Relaxed structures: In4SbP3

In In4SbP3, one P atom in 12 was replaced by N or S. All runs used one cell of 32 atoms, in which the atoms and the lattice relaxed.

N substituting for P in In4SbP3 (P-43m), 1 in 12, relaxed in r2SCAN (VASP):
{"group": "I-42m", "cell": {"a": 12.023, "c": 12.008}, "sites": [["In", "8i", 0.1053, 0.1053, 0.8864], ["In", "8i", 0.1201, 0.1201, 0.3673], ["In", "16j", 0.1185, 0.3778, 0.6333], ["N", "2a", 0, 0, 0], ["P", "2b", 0, 0, 0.5], ["P", "4c", 0, 0.5, 0], ["P", "16j", 0.0003, 0.2454, 0.756], ["Sb", "8i", 0.247, 0.247, 0.9987]]}

N substituting for P in In4SbP3 (P-43m), 1 in 12, relaxed in PBEsol (VASP):
{"group": "I-42m", "cell": {"a": 11.966, "c": 11.951}, "sites": [["In", "8i", 0.1052, 0.1052, 0.8866], ["In", "8i", 0.12, 0.12, 0.367], ["In", "16j", 0.1183, 0.3777, 0.6334], ["N", "2a", 0, 0, 0], ["P", "2b", 0, 0, 0.5], ["P", "4c", 0, 0.5, 0], ["P", "16j", 0.0004, 0.2453, 0.7564], ["Sb", "8i", 0.2471, 0.2471, 0.9985]]}

S substituting for P in In4SbP3 (P-43m), 1 in 12, relaxed in r2SCAN (VASP):
{"group": "I-42m", "cell": {"a": 12.136, "c": 12.223}, "sites": [["In", "8i", 0.1196, 0.1196, 0.3708], ["In", "8i", 0.1208, 0.1208, 0.8614], ["In", "16j", 0.1175, 0.382, 0.1313], ["P", "2b", 0, 0, 0.5], ["P", "4c", 0, 0.5, 0], ["P", "16j", 0.0016, 0.2505, 0.2517], ["S", "2a", 0, 0, 0], ["Sb", "8i", 0.2477, 0.2477, 0.0013]]}

S substituting for P in In4SbP3 (P-43m), 1 in 12, relaxed in PBEsol (VASP):
{"group": "I-42m", "cell": {"a": 12.073, "c": 12.162}, "sites": [["In", "8i", 0.1197, 0.1197, 0.3708], ["In", "8i", 0.1205, 0.1205, 0.8616], ["In", "16j", 0.1175, 0.3821, 0.1315], ["P", "2b", 0, 0, 0.5], ["P", "4c", 0, 0.5, 0], ["P", "16j", 0.0017, 0.2505, 0.2517], ["S", "2a", 0, 0, 0], ["Sb", "8i", 0.2477, 0.2477, 0.0014]]}
